Computed properties of MnGeCO (P3m1)

The starting structure is that of GaN (P6_3mc), with N replaced by equal parts of C and O and Ga replaced by equal parts of Mn and Ge in one ordered arrangement.

PBEsol: plane-wave DFT (VASP), gave the structure
SevenNet-0: machine-learned potential, relaxed for itself
LAK: meta-GGA DFT (VASP), at the PBEsol geometry
LDA: plane-wave DFT (Quantum ESPRESSO), at the PBEsol geometry

Computing times, on virtual CPUs of a shared server
Method | k-points | One run
PBEsol (VASP) | 16×16×7 | not given
LDA (Quantum ESPRESSO) | 16×16×7 | 86 s on 4 CPUs
LAK (VASP) | 16×16×7 | not given
SevenNet-0 | n/a | under 1 s on 1 CPU
One run is the wall time to compute the 4-atom cell from scratch, at fixed geometry with those k-points, plus any analysis of its bands, orbitals and charges, which differs between methods.

A machine-learned potential finds that this structure, once disturbed, distorts and gains at least 144 meV per atom. The density of states is a broadened average over interpolated bands, and can be 20% or more from the value at the Fermi level itself. The formation energy's elemental references include diamond-cubic C and antiferromagnetic fcc Mn. The Fermi velocity is from interpolated bands, which at times puts it 10 to 20% too low. Bulk MnGeCO was computed with parallel spins. At its relaxed geometry under PBEsol, the lower of two antiparallel starts ends about 25 meV per magnetic atom higher, and no other order was tried.

The crystal is trigonal (P3m1). Its primitive cell in extended XYZ format, in Å:
4
Lattice="2.9597 0 0 -1.4799 2.5632 0 0 0 6.2929" pbc="T T T"
C 0 0 5.703
O 1.48 0.854 1.961
Mn 1.48 0.854 0.088
Ge 0 0 3.26

At 0 K, SevenNet-0 finds it unstable against strain.

Property | PBEsol | SevenNet-0 | LAK | LDA
Formation energy (eV/atom) | −0.077 | n/a | n/a | n/a
Spin moment per atom (μB) | 0.46 | n/a | 0.52 | 0.44
Volume per atom (Å³) | 11.94 | 12.21 | n/a | n/a
Density of states at E_F (states/eV per atom) | 0.38 | n/a | 0.23 | 0.44
Mean Fermi velocity (10⁵ m/s) | 3.7 | n/a | 5.2 | 3.2

It has no band gap in PBEsol.